Relaxed structures from a DFT study of Si on Se's site in CdSe (P63mc)

They can include metastable forms and reference structures, such as a clean host or a free molecule. Learned potentials proposed many of the starting structures, and made any amorphous part.

A periodic cell (Cd24Se23Si, net moment 2 μB), relaxed in DD-RSH-CAM:
48
Lattice="8.6326 0 -7.0431 -4.3163 7.476 -7.0431 4.3163 7.476 7.0431" pbc="T T T"
Se 6.462 8.715 -8.024
Se 4.321 4.983 -7.927
Se 2.19 8.721 -7.873
Cd 4.336 2.495 -7.053
Cd 6.48 6.242 -7.063
Cd 8.601 9.954 -7.077
Cd 2.167 6.212 -7.031
Cd 0.025 9.982 -7.037
Cd 4.361 9.982 -7.032
Se 4.308 2.534 -4.407
Si 8.645 2.548 -4.372
Se -2.114 6.136 -4.408
Se 2.136 6.235 -4.385
Se 6.428 6.312 -4.418
Se 0.016 9.98 -4.398
Se 4.313 9.998 -4.388
Se 8.631 9.974 -4.42
Se 6.496 13.776 -4.382
Cd -2.162 8.657 -3.683
Cd 6.431 1.313 -3.456
Cd 0.033 4.928 -3.462
Cd 4.315 5.029 -3.523
Cd 8.48 4.95 -3.455
Cd 2.166 8.725 -3.508
Cd 6.473 8.771 -3.497
Cd 4.333 12.493 -3.535
Cd 8.629 12.46 -3.531
Se 2.247 1.19 -0.921
Se 4.298 4.993 -0.874
Se 2.148 8.703 -0.863
Se 6.485 8.723 -0.858
Se 10.815 8.734 -0.884
Se 4.34 12.443 -0.89
Se -0.008 12.459 -0.868
Se -0.003 4.905 -0.811
Se 8.627 5.013 -0.808
Cd 0.099 2.358 0.022
Cd 2.132 6.213 0.036
Cd 6.449 6.23 0.02
Cd 10.798 6.253 0.01
Cd 4.312 9.959 -0.012
Cd 2.178 13.662 -0.008
Se 4.317 9.94 2.638
Se 2.076 6.191 2.682
Se 6.455 6.215 2.659
Cd 4.27 4.997 3.526
Cd 2.147 8.7 3.5
Cd 6.483 8.71 3.484

A periodic cell (Cd24Se23Si, charge -2), relaxed in DD-RSH-CAM:
48
Lattice="8.6326 0 -7.0431 -4.3163 7.476 -7.0431 4.3163 7.476 7.0431" pbc="T T T"
Cd 4.335 5.062 -10.571
Cd 6.337 8.829 -10.539
Se 4.318 4.988 -7.907
Se 2.087 8.717 -7.852
Se 6.489 8.693 -7.835
Cd 4.291 9.969 -7.095
Cd 4.334 2.479 -7.04
Cd 2.151 6.231 -7.039
Cd 6.498 6.205 -6.972
Cd -2.192 6.283 -7.032
Cd -0.075 9.938 -6.977
Cd 8.618 9.986 -7.029
Cd 8.612 2.512 -6.862
Se 4.284 2.477 -4.405
Si 8.63 2.49 -4.378
Se 2.206 6.225 -4.389
Se -2.123 6.254 -4.4
Se 4.322 9.973 -4.411
Se 8.635 10.029 -4.381
Se 6.498 6.262 -4.336
Se 0.031 9.956 -4.339
Se 6.433 13.703 -4.336
Cd 0.01 5.012 -3.56
Cd 6.604 1.346 -3.521
Cd 8.68 4.826 -3.535
Cd 4.365 4.952 -3.522
Cd 2.184 8.723 -3.524
Cd 6.482 8.744 -3.534
Cd 4.296 12.45 -3.52
Se 2.121 1.259 -0.934
Se -0.023 4.985 -0.94
Se 4.286 4.965 -0.86
Se 2.143 8.717 -0.869
Se 6.461 8.723 -0.873
Se 10.78 8.724 -0.921
Se -0.029 12.481 -0.864
Se 4.284 12.467 -0.863
Se 8.629 5.023 -0.818
Cd 2.105 6.2 0.004
Cd 6.451 6.215 0.007
Cd 4.301 9.969 -0.012
Cd 10.766 6.275 0.069
Se 2.157 6.293 2.637
Se 4.318 9.991 2.619
Se 6.446 6.22 2.655
Cd 4.265 4.983 3.514
Cd 6.469 8.726 3.494
Cd 2.16 8.756 3.508

A periodic cell (Cd24Se23Si, charge -1, net moment 1 μB), relaxed in DD-RSH-CAM:
48
Lattice="8.6326 0 -7.0431 -4.3163 7.476 -7.0431 4.3163 7.476 7.0431" pbc="T T T"
Cd 4.32 5 -10.58
Cd 6.259 8.622 -10.554
Cd 2.349 8.778 -10.369
Se 4.316 4.98 -7.921
Se 6.459 8.715 -7.88
Se 2.126 8.735 -7.75
Cd -2.181 6.266 -7.077
Cd 8.617 9.98 -7.055
Cd 4.373 2.481 -7.036
Cd 2.164 6.204 -7.017
Cd 6.477 6.224 -7.008
Cd -0.079 9.968 -6.967
Cd 4.327 10.009 -7.016
Se 4.442 2.472 -4.384
Si 8.645 2.549 -4.439
Se -2.128 6.157 -4.438
Se 2.19 6.234 -4.377
Se 6.415 6.327 -4.37
Se 4.283 10.017 -4.358
Se 8.637 9.985 -4.403
Se 6.483 13.769 -4.355
Se -0.116 9.933 -4.327
Cd 2.238 1.258 -3.595
Cd 0.035 4.961 -3.556
Cd 8.497 4.91 -3.536
Cd 4.339 4.958 -3.506
Cd 2.105 8.746 -3.537
Cd 6.459 8.798 -3.495
Cd 4.321 12.514 -3.523
Se 2.171 1.247 -0.966
Se -0.024 5.01 -0.935
Se 2.146 8.725 -0.88
Se 10.838 8.752 -0.911
Se -0.029 12.478 -0.874
Se 4.309 12.474 -0.874
Se 4.288 4.978 -0.85
Se 8.634 5.027 -0.839
Se 6.491 8.737 -0.846
Cd 2.109 6.224 0.012
Cd 6.456 6.222 0.006
Cd 10.781 6.292 0.031
Cd 4.307 9.974 -0.024
Cd 0.068 2.528 0.087
Se 4.351 9.944 2.615
Se 2.087 6.23 2.654
Se 6.436 6.217 2.653
Cd 4.247 4.981 3.511
Cd 2.172 8.717 3.497

A periodic cell (Cd24Se23Si), relaxed in DD-RSH-CAM:
48
Lattice="8.6326 0 -7.0431 -4.3163 7.476 -7.0431 4.3163 7.476 7.0431" pbc="T T T"
Cd 4.205 5.152 -10.615
Se 4.289 4.968 -7.965
Se 2.233 8.757 -7.974
Se 6.466 8.698 -7.832
Cd 2.157 6.26 -7.119
Cd 4.329 2.5 -7.038
Cd 8.577 2.538 -7.027
Cd 6.45 6.193 -7.038
Cd 0.046 9.895 -7.019
Cd 6.487 13.688 -6.997
Cd 4.317 9.908 -6.864
Si 9.272 2.889 -4.61
Se -2.211 6.271 -4.468
Se 2.196 6.303 -4.468
Se 4.405 2.49 -4.406
Se 6.368 6.293 -4.38
Se 0.209 9.76 -4.38
Se 8.594 10.09 -4.413
Se 6.492 14.104 -4.374
Se 4.398 10.099 -4.236
Cd 0.004 5.097 -3.725
Cd 6.881 1.839 -3.551
Cd 4.347 12.686 -3.562
Cd 2.248 1.242 -3.512
Cd 4.227 4.965 -3.536
Cd -2.099 8.739 -3.456
Cd 6.526 8.747 -3.45
Cd -0.123 12.203 -3.532
Cd 10.844 9.365 -3.402
Cd 2.347 8.692 -3.341
Cd 7.953 4.649 -3.105
Se -0.157 4.953 -1.104
Se 2.164 1.287 -0.91
Se 4.277 4.927 -0.866
Se 10.786 8.697 -0.922
Se -0.035 12.424 -0.891
Se 4.29 12.488 -0.904
Se 6.488 8.696 -0.822
Se 2.168 8.54 -0.7
Se 8.551 4.98 -0.594
Cd 4.304 9.976 -0.093
Cd 2.115 13.758 -0.07
Cd 1.99 5.945 -0.007
Cd 0.021 9.927 -0.028
Cd 6.342 6.236 0.126
Se 1.692 5.091 2.54
Se 4.441 10.02 2.559
Se 6.296 6.214 2.748

A periodic cell (Cd24Se23Si, charge +2, net moment 2 μB), relaxed in DD-RSH-CAM:
48
Lattice="8.6326 0 -7.0431 -4.3163 7.476 -7.0431 4.3163 7.476 7.0431" pbc="T T T"
Cd 2.355 8.243 -10.279
Se 6.452 8.784 -7.951
Se 4.342 5.01 -7.927
Se 2.183 8.638 -7.769
Cd 8.5 2.525 -7.156
Cd 6.475 6.29 -7.074
Cd 4.307 10.009 -7.006
Cd 2.167 6.114 -6.95
Si 7.392 2.917 -4.685
Se 5.089 2.721 -4.563
Se 0.103 9.98 -4.489
Se 6.511 13.515 -4.486
Se -2.142 6.203 -4.424
Se 6.504 6.436 -4.45
Se 4.343 9.981 -4.386
Se 8.704 9.96 -4.444
Se 2.173 6.161 -4.339
Cd -0.001 4.921 -3.518
Cd 8.572 5.108 -3.532
Cd 4.434 5.151 -3.518
Cd 2.229 8.681 -3.548
Cd 6.538 8.874 -3.461
Cd 0.055 12.433 -3.537
Cd 4.314 12.435 -3.476
Cd 8.696 12.397 -3.508
Cd -1.674 8.504 -3.402
Se 10.798 8.623 -1.029
Se -0.02 5.018 -0.892
Se 4.358 4.995 -0.909
Se 8.618 4.969 -0.92
Se 2.15 8.689 -0.909
Se 0.037 12.444 -0.916
Se 4.318 12.464 -0.861
Se 2.107 1.286 -0.769
Se 6.519 8.77 -0.83
Cd 8.733 9.974 -0.159
Cd 4.338 2.519 -0.097
Cd 2.18 6.202 -0.052
Cd 10.809 6.176 -0.094
Cd 4.295 9.951 -0.078
Cd 6.497 6.263 -0.046
Cd 0.02 9.966 -0.029
Cd 2.161 13.692 -0.02
Se 2.181 6.099 2.585
Se 6.525 6.229 2.613
Se 4.331 9.949 2.579
Cd 2.173 8.615 3.364
Cd 6.107 8.499 3.726

A periodic cell (Cd24Se23Si, charge +1, net moment 3 μB), relaxed in DD-RSH-CAM:
48
Lattice="8.6326 0 -7.0431 -4.3163 7.476 -7.0431 4.3163 7.476 7.0431" pbc="T T T"
Cd 2.041 8.645 -10.512
Se 4.301 4.971 -7.915
Se 2.163 8.711 -7.902
Se 6.46 8.729 -7.908
Cd 6.446 6.224 -7.063
Cd 6.477 13.686 -7.058
Cd 2.151 6.208 -7.03
Cd 4.308 9.966 -7.01
Cd 8.634 9.965 -7.033
Se 4.318 2.509 -4.397
Si 8.632 2.487 -4.404
Se -2.165 6.217 -4.392
Se 2.152 6.239 -4.389
Se 6.461 6.233 -4.417
Se 0.013 9.993 -4.411
Se 4.316 9.977 -4.384
Se 8.632 9.954 -4.392
Se 6.49 13.692 -4.412
Cd 0.011 4.971 -3.525
Cd 4.307 5 -3.512
Cd 8.639 5.142 -3.48
Cd -2.022 8.656 -3.474
Cd 2.163 8.723 -3.514
Cd 6.471 8.727 -3.513
Cd 8.633 12.436 -3.509
Cd 0.036 12.47 -3.5
Cd 4.322 12.463 -3.506
Se 2.173 1.228 -0.864
Se -0.006 5 -0.866
Se 4.314 4.983 -0.876
Se 8.622 4.97 -0.87
Se 2.145 8.721 -0.874
Se 6.464 8.71 -0.873
Se 10.764 8.706 -0.872
Se 0 12.45 -0.867
Se 4.314 12.452 -0.868
Cd -0.007 2.484 -0.166
Cd 4.321 2.501 -0.013
Cd 2.168 6.236 -0.012
Cd 6.461 6.227 0.006
Cd 4.309 9.957 -0.003
Cd 8.608 9.961 -0.001
Cd 2.158 13.682 0.003
Se 2.194 6.222 2.637
Se 6.494 6.236 2.648
Se 4.323 9.961 2.651
Cd 2.163 8.723 3.512
Cd 6.476 8.719 3.522

A periodic cell (Cd24Se23Si, charge +3, atomic moments summing to 0.5 μB), relaxed in r2SCAN+rVV10:
48
Lattice="8.6326 0 -7.0431 -4.3163 7.476 -7.0431 4.3163 7.476 7.0431" pbc="T T T"
Cd 1.849 8.23 -10.305
Se 6.422 8.858 -7.995
Se 4.321 4.95 -7.923
Se 2.129 8.679 -7.822
Cd 6.442 6.348 -7.312
Cd -2.174 6.256 -7.062
Cd 6.543 13.691 -7.093
Cd 8.369 2.753 -6.997
Cd 2.171 6.143 -7.036
Cd 4.261 9.992 -7.008
Si 7.053 3.73 -4.8
Se 6.53 6.065 -4.604
Se 4.935 2.748 -4.49
Se 0.096 10.042 -4.459
Se 6.525 13.517 -4.46
Se -2.181 6.162 -4.423
Se 2.113 6.21 -4.42
Se 4.364 9.826 -4.392
Se 8.697 9.869 -4.447
Cd -0.012 4.888 -3.602
Cd -1.673 8.481 -3.452
Cd 2.157 8.681 -3.513
Cd 6.573 8.78 -3.452
Cd 4.362 12.293 -3.509
Cd 8.674 12.331 -3.491
Cd 0.141 12.494 -3.51
Cd 4.243 5.212 -3.395
Cd 8.871 4.944 -3.256
Se 0.017 5.123 -0.986
Se 2.154 8.712 -0.889
Se 10.825 8.669 -0.944
Se 0.037 12.447 -0.893
Se 4.295 12.496 -0.888
Se 4.337 4.999 -0.826
Se 6.477 8.729 -0.85
Se 8.605 5.022 -0.715
Se 1.966 1.376 -0.607
Cd 4.277 2.491 -0.051
Cd 8.684 9.912 -0.14
Cd 4.289 9.997 -0.1
Cd 2.166 6.248 -0.005
Cd 0.017 9.964 -0.037
Cd 6.426 6.285 0.082
Se 2.228 6.124 2.635
Se 4.364 9.906 2.559
Se 6.63 6.304 2.71
Cd 2.214 8.64 3.457
Cd 6.101 8.551 3.882
